Computed properties of Ga7P6As (R3m)

The starting structure is that of GaP (F-43m), with 1/7 of the P replaced by As in one ordered arrangement.

How was it computed?
PBE: plane-wave DFT (VASP), gave the structure
PET-MAD-S 1.6: machine-learned potential, relaxed for itself

Computing times, on virtual CPUs of a shared server
Method | k-points | One run
PBE (VASP) | 7×7×7 | 3.1 min on 4 CPUs
PET-MAD-S 1.6 | n/a | under 1 s on 1 CPU
One run is the wall time to compute the 14-atom cell from scratch, at fixed geometry with those k-points, plus any analysis of its bands, orbitals and charges, which differs between methods.

The formation energy's elemental references include orthorhombic P.

Where are the atoms?
The crystal is trigonal (R3m). Its primitive cell in extended XYZ format, in Å:
14
Lattice="0 -3.3917 -1.9582 0 3.3917 -1.9582 22.3803 1.1306 1.9582" pbc="T T T"
P 19.996 1.131 -1.958
P 16.827 0 0
P 13.657 2.261 0
P 7.123 0 0
P 3.953 -1.131 -1.958
P 0.784 1.131 -1.958
Ga 0 0 0
Ga 19.212 0 0
Ga 16.043 2.261 0
Ga 12.875 1.131 -1.958
Ga 9.502 0 0
Ga 6.338 -1.131 -1.958
Ga 3.169 1.131 -1.958
As 10.396 1.131 -1.958

What does the calculation predict?
Band gap (eV): PBE gives 1.15
Formation energy (eV/atom): PBE gives −0.406, PET-MAD-S 1.6 gives −0.506
Volume per atom (Å³): PBE gives 21.23, PET-MAD-S 1.6 gives 20.57
Bulk modulus (GPa): PET-MAD-S 1.6 gives 76
Harmonic-mean electron mass (m_e): PBE gives 0.090
Harmonic-mean hole mass (m_e): PBE gives 0.22

In PBE the gap is direct; the conduction edge is mainly Ga s and P s. mBJ in the program VASP has no result, as it failed a test of convergence.

What is known of its stability?
At 0 K, PET-MAD-S 1.6 finds no imaginary vibration in a supercell of 56 atoms.